Relaxed structures: Ga4SiO8

In Ga4SiO8 at 1.5 GPa, every Ga atom was replaced by Al or Y. Each began in the structure of Ga4SiO8, and the atoms and the lattice relaxed at 1.5 GPa within its symmetry.

Ga4SiO8 (C2/m), at 1.5 GPa, relaxed in vdW-DF-C09 (SIESTA):
{"group": "C2/m", "cell": {"a": 12.139, "b": 2.978, "c": 9.386, "beta": 126.12}, "sites": [["Ga", "4i", 0.043, 0.5, 0.7299], ["Ga", "4i", 0.2433, 0, 0.6404], ["O", "4i", 0.0659, 0.5, 0.944], ["O", "4i", 0.1207, 0, 0.7103], ["O", "4i", 0.1438, 0.5, 0.4631], ["O", "4i", 0.1471, 0, 0.213], ["Si", "2a", 0, 0, 0]]}

Al4SiO8 (C2/m), at 1.5 GPa, relaxed in vdW-DF-C09 (SIESTA):
{"group": "C2/m", "cell": {"a": 11.653, "b": 2.885, "c": 9.089, "beta": 125.54}, "sites": [["Al", "4i", 0.0423, 0.5, 0.7249], ["Al", "4i", 0.2415, 0, 0.6376], ["O", "4i", 0.066, 0.5, 0.9364], ["O", "4i", 0.1154, 0, 0.7017], ["O", "4i", 0.143, 0.5, 0.4614], ["O", "4i", 0.1543, 0, 0.2163], ["Si", "2a", 0, 0, 0]]}

Y4SiO8 (C2/m), at 1.5 GPa, relaxed in vdW-DF-C09 (SIESTA):
{"group": "C2/m", "cell": {"a": 13.597, "b": 3.318, "c": 9.749, "beta": 127.6}, "sites": [["O", "4i", 0.0796, 0, 0.2164], ["O", "4i", 0.0989, 0.5, 0.0215], ["O", "4i", 0.1244, 0, 0.7281], ["O", "4i", 0.1582, 0.5, 0.4938], ["Si", "2a", 0, 0, 0], ["Y", "4i", 0.0358, 0.5, 0.7448], ["Y", "4i", 0.2428, 0.5, 0.3288]]}
